Relaxed structures: TiWO4

Films of TiWO4 were cut with (001) or (100) faces. Each has the bulk's composition, and bare surfaces. The in-plane lattice was held at the bulk's, and all atoms relaxed.

The (001) surface of TiWO4 (P-421m), 11.6 Å film, relaxed in PBE:
24
Lattice="4.7972 0 0 0 4.7972 0 0 0 23.2894" pbc="T T F"
O 1.295 1.295 6.481
O 3.502 3.502 6.481
W 0 0 6.941
Ti 2.399 2.399 7.633
O 3.734 1.063 8.085
O 1.063 3.734 8.085
Ti 0 0 9.457
O 1.447 1.447 9.478
O 3.35 3.35 9.478
W 2.399 2.399 10.826
O 3.811 0.986 11.014
O 0.986 3.811 11.014
O 1.413 1.413 12.275
O 3.385 3.385 12.275
W 0 0 12.464
O 3.846 0.951 13.812
Ti 2.399 2.399 13.832
O 0.951 3.846 13.812
O 1.335 1.335 15.205
O 3.462 3.462 15.205
Ti 0 0 15.657
W 2.399 2.399 16.348
O 3.694 1.103 16.809
O 1.103 3.694 16.809

The (100) surface of TiWO4 (P-421m), 9.6 Å film, relaxed in PBE:
24
Lattice="4.7972 0 0 0 5.7868 0 0 0 22.2085" pbc="T T F"
O 4.474 5.681 6.317
O 4.023 2.883 6.586
Ti 4.728 1.385 7.565
W 4.614 4.345 7.6
O 1.048 2.932 8.234
O 1.019 5.662 8.473
O 3.375 1.38 8.834
O 3.322 4.386 8.897
Ti 2.243 2.684 9.884
W 2.303 0.118 9.974
O 1.249 4.375 10.853
O 1.184 1.409 10.966
O 3.582 2.931 11.242
O 3.648 5.752 11.355
W 4.702 4.222 12.234
Ti 4.641 1.657 12.325
O 0.923 5.741 13.311
O 0.976 2.96 13.375
O 3.418 4.465 13.736
O 3.447 1.408 13.975
Ti 2.329 2.955 14.644
W 2.215 5.782 14.609
O 1.624 1.457 15.622
O 2.075 4.446 15.892
